Orthorhombic Ti4Si3Ge from first principles

Ti4Si3Ge was modelled from TiSi (Pmm2) by replacing 25% of the Si by Ge in an ordered pattern.

How was it computed?
Structure relaxed by r2SCAN in the program VASP. Also run on that structure: PBE (GPAW). Relaxed separately: PBEsol (Quantum ESPRESSO) and the machine-learned potential PET-MAD-S 1.6.

Computing times, on virtual CPUs of a shared server
Method | k-points | One run
r2SCAN (VASP) | 8×8×8 | not given
r2SCAN (GPAW) | 8×8×8 | 4.7 min on 8 CPUs
PBEsol (Quantum ESPRESSO) | 8×8×8 | not given
PBE (GPAW) | 8×8×8 | 6.5 min on 2 CPUs
SCAN (VASP) | 8×8×8 | not given
PET-MAD-S 1.6 | n/a | under 1 s on 1 CPU
One run is the wall time to compute the 8-atom cell from scratch, at fixed geometry with those k-points, plus any analysis of its bands, orbitals and charges, which differs between methods.

The density of states is a broadened average over interpolated bands, and can be 20% or more from the value at the Fermi level itself. The k-mesh alone can make changes of about 3% in the density of states, so its trend here is hardly resolved.

Where are the atoms?
data_Ti4Si3Ge
_symmetry_space_group_name_H-M 'Fmmm'
_symmetry_Int_Tables_number 69
_cell_length_a 7.289
_cell_length_b 7.584
_cell_length_c 8.593
_cell_angle_alpha 90
_cell_angle_beta 90
_cell_angle_gamma 90
loop_
_atom_site_label
_atom_site_fract_x
_atom_site_fract_y
_atom_site_fract_z
Ge1 0 0 0
Si1 0.25 0 0.25
Si2 0 0 0.5
Ti1 0 0.25 0.25
Ti2 0.25 0.25 0

What does the calculation predict?
Property | Method and value
Formation energy (eV/atom) | r2SCAN gives −0.502, PBEsol gives −0.590, PET-MAD-S 1.6 gives −0.521
Bulk modulus (GPa) | PET-MAD-S 1.6 gives 130
Density of states within 0.4 eV of E_F (states/eV per atom) | r2SCAN gives 0.57, PBEsol gives 0.61, PBE gives 0.64

What is known of its stability?
At 0 K, PET-MAD-S 1.6 finds it unstable, with imaginary vibration at the zone centre (down to 42i cm⁻¹).